Orthorhombic TiV3Rh2Pt2 from first principles

TiV3Rh2Pt2 was modelled from V2RhPt (P4/mmm) by replacing 25% of the V by Ti in an ordered pattern.

We optimised the atoms and lattice with plane-wave r2SCAN, keeping the symmetry. For comparison we relaxed it with the hybrid HSE06, PBEsol and the machine-learned potential MACE-MPA-0.

Computing times, on virtual CPUs of a shared Intel Xeon server
Method | k-points | One run
r2SCAN | 9×9×9 | 3.5 min on 2 CPUs
PBEsol | 9×9×9 | 2.4 min on 1 CPU
r2SCAN+SOC | 9×9×9 | 6.3 min on 2 CPUs
HSE06 | 7×7×7 | 1.9 min on 6 CPUs
MACE-MPA-0 | n/a | under 1 s on 1 CPU
One run is the wall time to compute the 8-atom cell from scratch, at fixed geometry with those k-points, plus any analysis of its bands, orbitals and charges, which differs between methods.

HSE06 tends to make a metal's bands too wide and its moments too large, so a GGA is often nearer to measurement. The density of states is a broadened average over interpolated bands, and can be 20% or more from the value at the Fermi level itself.

The crystal is orthorhombic (Fmmm). Its primitive cell in extended XYZ format, in Å:
8
Lattice="3.8612 0 3.759 0 3.8564 3.759 0 -3.8564 3.759" pbc="T T T"
Ti 0 1.928 1.879
V 0 -1.928 1.879
V 1.931 0 1.879
V 1.931 0 5.638
Rh 0 0 0
Rh 0 0 3.759
Pt 1.931 -1.928 3.759
Pt 1.931 1.928 3.759

Property | r2SCAN | HSE06 | PBEsol | MACE-MPA-0
Formation energy (eV/atom) | −0.607 | −0.663 | −0.576 | −0.565
Volume per atom (Å³) | 13.99 | 13.83 | 13.76 | 14.32
Bulk modulus (GPa) | n/a | n/a | 251 | 210
Density of states within 0.4 eV of E_F (states/eV per atom) | 0.95 | 0.70 | 0.98 | n/a
Shear modulus (GPa) | n/a | n/a | 116 | 94
Debye temperature from elasticity (K) | n/a | n/a | 432 | 390

It has no band gap in r2SCAN, and the states at the Fermi level are mainly V d. It has none in HSE06 either.

At 0 K, r2SCAN finds no imaginary vibration at the zone centre. Its r2SCAN energy of mixing from V2RhPt and Ti2RhPt in the P4/mmm structure is +19 meV/atom.